Crystal record: LiTiPO (Pmma)

This crystal was derived from LiMnAsO (Pmma) by replacing As by P, then replacing Mn by Ti.

r2SCAN: meta-GGA DFT (VASP), gave the structure
PBEsol: plane-wave DFT (VASP), relaxed for itself
PET-OMat-S: machine-learned potential, relaxed for itself

Computing times, on virtual CPUs of a shared Intel Xeon server
Method | k-points | One run
r2SCAN (VASP) | 6×5×6 | not given
PBEsol (VASP) | 6×5×6 | not given
HSE06 (VASP) | 3×3×3 | not given
PET-OMat-S | n/a | under 1 s on 1 CPU
PBEsol+DMFT (w2dynamics) | 10×6×6 | 6.6 min on 8 CPUs
One run is the wall time to compute the 16-atom cell from scratch, at fixed geometry with those k-points, plus any analysis of its bands, orbitals and charges, which differs between methods. DMFT's k-points and times are for primitive cells, which can have fewer atoms, and one run covers its bands and all the iterations of its loop.

The formation energy's elemental references include orthorhombic P.

The crystal is orthorhombic (Pmma). Its 16-atom cell in POSCAR format:
LiTiPO
1.0
-5.6986 0 0
0 0 -6.1477
0 -6.6719 0
Li O Ti P
4 4 4 4
Direct
0.25 0.6307 0
0.75 0.3693 0
0.25 0.6307 0.5
0.75 0.3693 0.5
0.25 0.7879 0.75
0.75 0.2121 0.75
0.25 0.7879 0.25
0.75 0.2121 0.25
0.5 0 0.75
0 0 0.75
0.5 0 0.25
0 0 0.25
0.25 0.2147 0
0.75 0.7853 0
0.25 0.2147 0.5
0.75 0.7853 0.5

Li has 2 O at 1.93 and 1 P at 2.56 Å; Ti has 2 O at 1.93 and 4 P at 2.56 Å.

Property | Method and value
Formation energy (eV/atom) | r2SCAN gives −1.870, PBEsol gives −1.715
Volume per atom (Å³) | r2SCAN gives 14.61, PBEsol gives 14.34, PET-OMat-S gives 14.70
Bulk modulus (GPa) | PET-OMat-S gives 66

It has no band gap in r2SCAN. Dynamical mean-field theory (PBEsol+DMFT in w2dynamics; U = 4.6 eV and J = 0.57 eV on Ti d; a static U of 8 eV on O p and 2 eV on P p) describes the paramagnet at 600 K. Such results depend on U and J, and some true Mott insulators stay metals. The paramagnet is a semimetal, or has a gap too narrow to survive at this temperature. It has no large unscreened d moment.

At 0 K, PET-OMat-S finds no imaginary vibration at the zone centre.